Trigonal Ti2TaMo3 from first principles

This crystal was built from Ti2TaW3 (P3m1; itself made from W by substitution) by replacing W by Mo.

Our DFT code relaxed the cell in r2SCAN, with our DFT code's soft PAW datasets, plane waves to 500 eV, Gaussian smearing of 0.1 eV. A copy was also relaxed with PBEsol (our DFT code).

Computing times, on virtual CPUs of a shared AMD EPYC server
Method | k-points | One run
r2SCAN (our DFT code) | 10×10×7 | 59 s on 1 CPU
PBEsol (our DFT code) | 10×10×7 | 37 s on 1 CPU
r2SCAN+D3(BJ)+SOC (our DFT code) | 10×10×7 | 89 s on 2 CPUs
TASK (VASP) | 10×10×7 | not given
HSE06 (our DFT code) | 8×8×6 | 92 s on 4 CPUs
One run is the wall time to compute the 6-atom cell from scratch, at fixed geometry with those k-points, plus any analysis of its bands, orbitals and charges, which differs between methods.

The plasma energy is the unscreened one, from the bands' slopes on the Fermi surface, which was sampled on a fine grid of its own, and not on the k-mesh. It is not the plasmon's energy, which is shifted by transitions between bands. Among metals that have been measured, Drude fits to optical data mostly come within 10% of such values for simple and noble metals. They are up to about 40% lower for transition metals and their compounds, and lower still for strongly correlated ones. The mean over directions is a root mean square. Spin-orbit coupling can matter with Ta: in tests on metals with 5d elements, it lowered the plasma energy by 5% typically and 17% at most. The resistivity is only the part that phonons cause in a perfect, ordered crystal, by the Boltzmann equation with harmonic phonons and no thermal expansion. In tests, half of 74 compounds measured 1.1 to 2 times r2SCAN's value, or 1.2 to 2.1 times PBEsol's, in part from their defects. A quarter measured more, carbides often several times as much, and a few about a third less than was computed. Spin-orbit coupling is left out, and can matter with Ta: in tests with Ta, W, Re, Ir and Pt, leaving it out put the resistivity 4 to 36% low. The mean over directions is the inverse of the mean conductivity, and is near a polycrystal's value.

The crystal is trigonal (P3m1). Its primitive cell in POSCAR format:
Ti2TaMo3
1.0
4.4771 0 0
-2.2385 3.8773 0
0 0 5.5991
Ti Ta Mo
2 1 3
Direct
0.3333 0.6667 0.154
0.3333 0.6667 0.6594
0.6667 0.3333 0.3501
0 0 0.9914
0 0 0.4957
0.6667 0.3333 0.8495

Property | r2SCAN | PBEsol
Formation energy (eV/atom) | −0.110 | −0.115
Volume per atom (Å³) | 16.20 | 15.79
Resistivity from phonons at 300 K (mean over directions), in μΩ cm | 23.7 | 23.7
Drude plasma energy (mean over directions), in eV | 5.03 | 5.13

It has no band gap in r2SCAN, and the states at the Fermi level are mainly Ti d and Mo d. It has none in HSE06 either.

At 0 K, r2SCAN finds no imaginary vibration in a supercell of 108 atoms.